Relaxed structures: HfZrTi2O8

Biaxial strain was applied to HfZrTi2O8 in the (001) plane. Positive strain is tensile. The atoms and the rest of the lattice relaxed, so that the only stress is the imposed one.

HfZrTi2O8 (I-4), +0.5% biaxial strain in the (001) plane, relaxed in PBE (VASP):
{"group": "I-4", "cell": {"a": 5.009, "c": 10.493}, "sites": [["Hf", "2c", 0, 0.5, 0.25], ["O", "8g", 0.1826, 0.2689, 0.0862], ["O", "8g", 0.1859, 0.7681, 0.665], ["Ti", "2a", 0, 0, 0], ["Ti", "2d", 0, 0.5, 0.75], ["Zr", "2b", 0, 0, 0.5]]}

HfZrTi2O8 (I-4), +1% biaxial strain in the (001) plane, relaxed in PBE (VASP):
{"group": "I-4", "cell": {"a": 5.034, "c": 10.453}, "sites": [["Hf", "2c", 0, 0.5, 0.25], ["O", "8g", 0.1812, 0.2694, 0.0862], ["O", "8g", 0.1846, 0.7686, 0.665], ["Ti", "2a", 0, 0, 0], ["Ti", "2d", 0, 0.5, 0.75], ["Zr", "2b", 0, 0, 0.5]]}

HfZrTi2O8 (I-4), +1.5% biaxial strain in the (001) plane, relaxed in PBE (VASP):
{"group": "I-4", "cell": {"a": 5.059, "c": 10.414}, "sites": [["Hf", "2c", 0, 0.5, 0.25], ["O", "8g", 0.1798, 0.2698, 0.0861], ["O", "8g", 0.1832, 0.769, 0.6651], ["Ti", "2a", 0, 0, 0], ["Ti", "2d", 0, 0.5, 0.75], ["Zr", "2b", 0, 0, 0.5]]}

HfZrTi2O8 (I-4), +1.5% biaxial strain in the (001) plane, other dimensions held, relaxed in PBE (VASP):
{"group": "I-4", "cell": {"a": 5.059, "c": 10.533}, "sites": [["Hf", "2c", 0, 0.5, 0.25], ["O", "8g", 0.1803, 0.2702, 0.0851], ["O", "8g", 0.1837, 0.7695, 0.6662], ["Ti", "2a", 0, 0, 0], ["Ti", "2d", 0, 0.5, 0.75], ["Zr", "2b", 0, 0, 0.5]]}
